Relaxed structures: CaMnCoP2

One point defect at a time was put into CaMnCoP2: Mn vacancy; Co-on-Mn antisite. The perfect cell has 25 atoms. Its lattice was held, and the atoms relaxed.

CaMnCoP2 (I-4m2), relaxed in PBEsol (GPAW):
{"group": "I-4m2", "cell": {"a": 3.806, "c": 9.749}, "sites": [["Ca", "2b", 0, 0, 0.5], ["Co", "2c", 0, 0.5, 0.25], ["Mn", "2d", 0, 0.5, 0.75], ["P", "4e", 0, 0, 0.1361]]}

A neutral Mn vacancy in CaMnCoP2 (I-4m2), 25-atom cell, relaxed in PBEsol (GPAW):
{"group": "I-4", "cell": {"a": 8.511, "c": 9.749}, "sites": [["Ca", "2b", 0, 0, 0.5], ["Ca", "8g", 0.1001, 0.3069, 0.9949], ["Co", "2c", 0, 0.5, 0.25], ["Co", "8g", 0.1004, 0.8045, 0.7534], ["Mn", "8g", 0.1018, 0.8004, 0.248], ["P", "4e", 0, 0, 0.1296], ["P", "8g", 0.0978, 0.3026, 0.6458], ["P", "8g", 0.0986, 0.299, 0.3628]]}

A neutral Co-on-Mn antisite in CaMnCoP2 (I-4m2), 25-atom cell, relaxed in PBEsol (GPAW):
{"group": "I-4", "cell": {"a": 8.511, "c": 9.749}, "sites": [["Ca", "2b", 0, 0, 0.5], ["Ca", "8g", 0.0996, 0.3011, 0.9992], ["Co", "2c", 0, 0.5, 0.25], ["Co", "2d", 0, 0.5, 0.75], ["Co", "8g", 0.099, 0.7973, 0.7504], ["Mn", "8g", 0.099, 0.8004, 0.2505], ["P", "4e", 0, 0, 0.1346], ["P", "8g", 0.1012, 0.2973, 0.6337], ["P", "8g", 0.1014, 0.3002, 0.364]]}
